Relaxed structures: RbOs2O6

In RbOs2O6, one Os atom in 8 was replaced by Ru or Bi. All runs used one cell of 36 atoms, in which the atoms and the lattice relaxed.

RbOs2O6 (I41/amd), relaxed in PBEsol (VASP):
{"group": "I4_1/amd", "origin": 2, "cell": {"a": 7.175, "c": 10.146}, "sites": [["O", "8e", 0, 0.25, 0.1846], ["O", "16g", 0.1903, 0.0597, 0.375], ["Os", "8d", 0, 0, 0.5], ["Rb", "4a", 0, 0.25, 0.875]]}

Ru substituting for Os in RbOs2O6 (I41/amd), 1 in 8, relaxed in PBEsol (VASP):
{"group": "P2/m", "cell": {"a": 7.157, "b": 7.178, "c": 10.131, "beta": 90.19}, "sites": [["O", "2m", 0.2469, 0, 0.5614], ["O", "2m", 0.251, 0, 0.1863], ["O", "2n", 0.2495, 0.5, 0.9325], ["O", "2n", 0.2528, 0.5, 0.3182], ["O", "4o", 0.0565, 0.1917, 0.3735], ["O", "4o", 0.0629, 0.3118, 0.1254], ["O", "4o", 0.4404, 0.3104, 0.1249], ["O", "4o", 0.4407, 0.1923, 0.3746], ["Os", "1b", 0, 0.5, 0], ["Os", "1c", 0, 0, 0.5], ["Os", "1e", 0.5, 0.5, 0], ["Os", "4o", 0.2522, 0.2494, 0.2519], ["Rb", "2m", 0.2493, 0, 0.8682], ["Rb", "2n", 0.2528, 0.5, 0.621], ["Ru", "1g", 0.5, 0, 0.5]]}

Bi substituting for Os in RbOs2O6 (I41/amd), 1 in 8, relaxed in PBEsol (VASP):
{"group": "P2/m", "cell": {"a": 7.242, "b": 7.232, "c": 10.286, "beta": 90.06}, "sites": [["Bi", "1c", 0, 0, 0.5], ["O", "2m", 0.2412, 0, 0.193], ["O", "2m", 0.2765, 0, 0.5936], ["O", "2n", 0.2462, 0.5, 0.9327], ["O", "2n", 0.2618, 0.5, 0.3122], ["O", "4o", 0.0438, 0.2234, 0.357], ["O", "4o", 0.0649, 0.3103, 0.1193], ["O", "4o", 0.4147, 0.1903, 0.3858], ["O", "4o", 0.4343, 0.3129, 0.1237], ["Os", "1b", 0, 0.5, 0], ["Os", "1e", 0.5, 0.5, 0], ["Os", "1g", 0.5, 0, 0.5], ["Os", "4o", 0.2513, 0.252, 0.2478], ["Rb", "2m", 0.2116, 0, 0.8681], ["Rb", "2n", 0.2513, 0.5, 0.6108]]}
